Relaxed structures: ZnGeP2

In ZnGeP2, one P atom in 16 was replaced by Br or Te. All runs used one cell of 32 atoms, in which the atoms and the lattice relaxed.

ZnGeP2 (I-42d), relaxed in r2SCANh:
{"group": "I-42d", "cell": {"a": 5.445, "c": 10.71}, "sites": [["Ge", "4b", 0, 0, 0.5], ["P", "8d", 0.2444, 0.75, 0.625], ["Zn", "4a", 0, 0, 0]]}

Br substituting for P in ZnGeP2 (I-42d), 1 in 16, relaxed in r2SCAN:
32
Lattice="-5.5291 -5.3806 0.1076 5.5291 -5.3806 -0.1076 -0.2136 5.3806 10.9288" pbc="T T T"
Zn 0.01 -0.035 0.076
P -1.129 -3.974 1.196
P 1.452 -6.775 1.314
P 4.09 -4.1 1.314
P 1.549 -1.322 1.318
Ge -2.48 -5.284 2.533
Zn -0.141 -7.927 2.584
Ge 2.692 -5.376 2.712
Zn 0.045 -2.569 2.728
P -1.431 -6.722 4.097
P 1.302 -4.052 4.071
Br -4.227 -4.348 4.179
P -1.494 -1.342 4.153
Ge -0.088 -5.376 5.431
Zn 2.559 -2.569 5.415
Zn -2.783 -2.546 5.666
Ge -0.445 0.096 5.717
P -1.486 -4.1 6.829
P 1.055 -1.322 6.825
P -4.377 -1.395 6.936
P -1.795 1.406 7.054
Zn 2.594 -0.035 8.067
Ge -0.182 -2.725 8.217
Ge -0.234 2.67 8.227
Zn -3.069 -0.046 8.389
P 1.26 1.338 9.437
P 3.96 -1.344 9.482
P 1.131 -4.042 9.635
P -1.569 -1.412 9.59
Zn -0.07 -0.046 10.791
Ge 2.573 2.656 10.855
Ge -2.904 2.67 10.953

Br substituting for P in ZnGeP2 (I-42d), 1 in 16, relaxed in PBEsol:
32
Lattice="-5.506 -5.3529 0.1076 5.506 -5.3529 -0.1076 -0.2135 5.3529 10.8919" pbc="T T T"
Zn 0.005 -0.039 0.08
P -1.098 -3.947 1.192
P 1.435 -6.746 1.311
P 4.085 -4.081 1.31
P 1.535 -1.309 1.32
Ge -2.459 -5.25 2.527
Zn -0.135 -7.894 2.587
Ge 2.68 -5.348 2.701
Zn 0.048 -2.544 2.723
P -1.429 -6.701 4.087
P 1.296 -4.018 4.058
P -1.484 -1.348 4.135
Br -4.21 -4.318 4.165
Ge -0.087 -5.348 5.414
Zn 2.544 -2.544 5.392
Zn -2.779 -2.541 5.635
Ge -0.455 0.103 5.695
P -1.492 -4.081 6.805
P 1.057 -1.309 6.795
P -4.348 -1.394 6.912
P -1.815 1.406 7.031
Zn 2.588 -0.039 8.035
Ge -0.185 -2.708 8.186
Ge -0.235 2.652 8.198
Zn -3.065 -0.052 8.361
P 3.943 -1.328 9.45
P 1.26 1.317 9.403
P 1.119 -4.036 9.604
P -1.563 -1.388 9.557
Zn -0.062 -0.052 10.754
Ge 2.564 2.645 10.821
Ge -2.892 2.652 10.916

Br substituting for P in ZnGeP2 (I-42d), 1 in 16, relaxed in r2SCAN+SOC:
32
Lattice="-5.5287 -5.3803 0.1076 5.5287 -5.3803 -0.1076 -0.2136 5.3803 10.9286" pbc="T T T"
Zn 0.01 -0.035 0.076
P -1.129 -3.974 1.196
P 1.452 -6.775 1.314
P 4.09 -4.1 1.313
P 1.549 -1.322 1.318
Ge -2.48 -5.284 2.533
Zn -0.142 -7.926 2.584
Ge 2.692 -5.376 2.712
Zn 0.045 -2.569 2.728
P -1.431 -6.722 4.097
P 1.302 -4.052 4.071
Br -4.227 -4.347 4.179
P -1.494 -1.341 4.153
Ge -0.088 -5.376 5.431
Zn 2.559 -2.569 5.414
Zn -2.783 -2.546 5.667
Ge -0.445 0.096 5.717
P -1.486 -4.1 6.829
P 1.055 -1.322 6.825
P -4.376 -1.394 6.936
P -1.795 1.406 7.054
Zn 2.594 -0.035 8.067
Ge -0.182 -2.725 8.217
Ge -0.234 2.67 8.227
Zn -3.069 -0.046 8.389
P 1.259 1.338 9.436
P 3.96 -1.344 9.482
P 1.131 -4.042 9.635
P -1.569 -1.412 9.589
Zn -0.069 -0.046 10.79
Ge 2.573 2.656 10.855
Ge -2.904 2.67 10.952

Br substituting for P in ZnGeP2 (I-42d), 1 in 16, relaxed in r2SCANh:
32
Lattice="-5.5228 -5.3736 0.1085 5.5228 -5.3736 -0.1085 -0.2153 5.3736 10.9195" pbc="T T T"
Zn 0.011 -0.034 0.078
P -1.135 -3.97 1.195
P 1.457 -6.767 1.313
P 4.077 -4.095 1.314
P 1.554 -1.321 1.316
Ge -2.478 -5.275 2.531
Zn -0.137 -7.921 2.584
Ge 2.687 -5.369 2.71
Zn 0.043 -2.564 2.727
P -1.427 -6.706 4.091
P 1.3 -4.052 4.068
Br -4.223 -4.36 4.176
P -1.496 -1.333 4.153
Ge -0.087 -5.369 5.425
Zn 2.557 -2.564 5.409
Zn -2.786 -2.548 5.66
Ge -0.444 0.098 5.712
P -1.477 -4.095 6.822
P 1.046 -1.321 6.82
P -4.379 -1.393 6.931
P -1.788 1.404 7.049
Zn 2.589 -0.034 8.058
Ge -0.183 -2.721 8.21
Ge -0.236 2.669 8.22
Zn -3.066 -0.045 8.383
P 1.256 1.345 9.428
P 3.954 -1.346 9.473
P 1.129 -4.029 9.627
P -1.569 -1.419 9.582
Zn -0.072 -0.045 10.78
Ge 2.568 2.652 10.845
Ge -2.902 2.669 10.943

Br substituting for P in ZnGeP2 (I-42d), 1 in 16, relaxed in HSE06:
32
Lattice="-5.5505 -5.4061 0.1075 5.5505 -5.4061 -0.1075 -0.2138 5.4061 10.9539" pbc="T T T"
Zn 0.013 -0.036 0.079
P -1.152 -3.994 1.199
P 1.475 -6.804 1.315
P 4.088 -4.12 1.319
P 1.571 -1.332 1.318
Ge -2.499 -5.305 2.541
Zn -0.138 -7.965 2.587
Ge 2.702 -5.402 2.721
Zn 0.042 -2.58 2.735
P -1.434 -6.736 4.101
P 1.307 -4.086 4.081
Br -4.243 -4.401 4.188
P -1.502 -1.33 4.168
Ge -0.087 -5.402 5.441
Zn 2.573 -2.58 5.426
Zn -2.798 -2.559 5.682
Ge -0.437 0.101 5.728
P -1.473 -4.12 6.843
P 1.044 -1.332 6.844
P -4.41 -1.398 6.954
P -1.784 1.412 7.071
Zn 2.602 -0.036 8.083
Ge -0.182 -2.74 8.237
Ge -0.236 2.687 8.246
Zn -3.078 -0.045 8.411
P 3.976 -1.361 9.504
P 1.263 1.362 9.457
P -1.575 -1.439 9.612
P 1.138 -4.044 9.659
Zn -0.072 -0.045 10.812
Ge 2.583 2.666 10.879
Ge -2.914 2.687 10.977

Te substituting for P in ZnGeP2 (I-42d), 1 in 16, relaxed in r2SCAN:
32
Lattice="-5.5102 -5.4906 0.0235 5.5102 -5.4906 -0.0235 -0.0467 5.4906 10.8154" pbc="T T T"
Ge -2.734 -2.746 0.016
Zn -0.006 -0.023 0.02
P 1.418 -6.825 1.297
P -1.312 -4.103 1.296
P 4.079 -4.134 1.305
P 1.412 -1.421 1.311
Zn -0.153 -8.061 2.51
Ge -2.601 -5.594 2.549
Ge 2.734 -5.478 2.696
Zn 0.019 -2.743 2.71
P 1.36 -4.148 4.05
P -1.405 -1.369 4.042
P -1.385 -6.86 4.081
Te -4.15 -4.096 4.073
Ge -0.014 -5.478 5.404
Zn 2.701 -2.743 5.39
Zn -2.637 -2.57 5.613
Ge -0.189 -0.104 5.575
P -1.359 -4.134 6.795
P 1.308 -1.421 6.789
P -4.208 -1.335 6.826
P -1.478 1.388 6.827
Zn 2.726 -0.023 8.079
Ge -0.056 2.745 8.107
Ge -0.019 -2.778 8.162
Zn -2.822 0.01 8.202
P 4.092 -1.404 9.446
P 1.342 1.38 9.388
P 1.332 -4.111 9.527
P -1.418 -1.413 9.469
Zn -0.015 0.01 10.737
Ge 2.693 2.713 10.753

Te substituting for P in ZnGeP2 (I-42d), 1 in 16, relaxed in PBEsol:
32
Lattice="-5.4905 -5.4773 0.027 5.4905 -5.4773 -0.027 -0.0535 5.4773 10.7675" pbc="T T T"
Ge -2.724 -2.739 0.018
Zn -0.006 -0.022 0.021
P 1.402 -6.808 1.29
P -1.294 -4.093 1.293
P 4.076 -4.125 1.293
P 1.39 -1.42 1.304
Zn -0.155 -8.039 2.498
Ge -2.594 -5.583 2.54
Ge 2.725 -5.461 2.682
Zn 0.018 -2.736 2.698
P 1.353 -4.124 4.031
P -1.4 -1.382 4.02
P -1.385 -6.859 4.069
Te -4.138 -4.076 4.058
Ge -0.02 -5.461 5.38
Zn 2.688 -2.736 5.364
Ge -0.191 -0.106 5.549
Zn -2.63 -2.562 5.591
P -1.371 -4.125 6.769
P 1.315 -1.42 6.759
P -4.187 -1.331 6.799
P -1.491 1.384 6.797
Zn 2.712 -0.022 8.041
Ge -0.025 -2.768 8.129
Ge -0.062 2.738 8.071
Zn -2.818 0.011 8.164
P 1.331 1.361 9.345
P -1.419 -1.392 9.428
P 4.071 -1.388 9.401
P 1.321 -4.116 9.485
Zn -0.021 0.011 10.692
Ge 2.677 2.709 10.701

Te substituting for P in ZnGeP2 (I-42d), 1 in 16, relaxed in r2SCAN+SOC (doubtful: this method may have relaxed the cell to another structure than the given one):
32
Lattice="-5.5165 -5.47 0.0445 5.5165 -5.47 -0.0445 -0.0877 5.47 10.8539" pbc="T T T"
Ge -2.73 -2.734 0.021
Zn -0.007 -0.021 0.03
P 1.421 -6.809 1.3
P -1.281 -4.079 1.279
P 4.082 -4.126 1.303
P 1.431 -1.409 1.307
Zn -0.141 -8.041 2.534
Ge -2.58 -5.55 2.544
Ge 2.726 -5.456 2.7
Zn 0.02 -2.71 2.723
P -1.396 -6.837 4.086
Te -4.17 -4.135 4.104
P 1.346 -4.132 4.059
P -1.428 -1.367 4.077
Ge -0.034 -5.456 5.418
Zn 2.672 -2.71 5.395
Zn -2.683 -2.571 5.629
Ge -0.244 -0.08 5.619
P -1.39 -4.126 6.815
P 1.261 -1.409 6.811
P -4.245 -1.339 6.863
P -1.544 1.391 6.884
Zn 2.699 -0.021 8.089
Ge -0.094 2.736 8.142
Ge -0.057 -2.77 8.185
Zn -2.876 0.006 8.256
P 1.321 1.374 9.407
P -1.456 -1.417 9.508
P 4.061 -1.395 9.464
P 1.284 -4.096 9.565
Zn -0.035 0.006 10.76
Ge 2.662 2.7 10.787
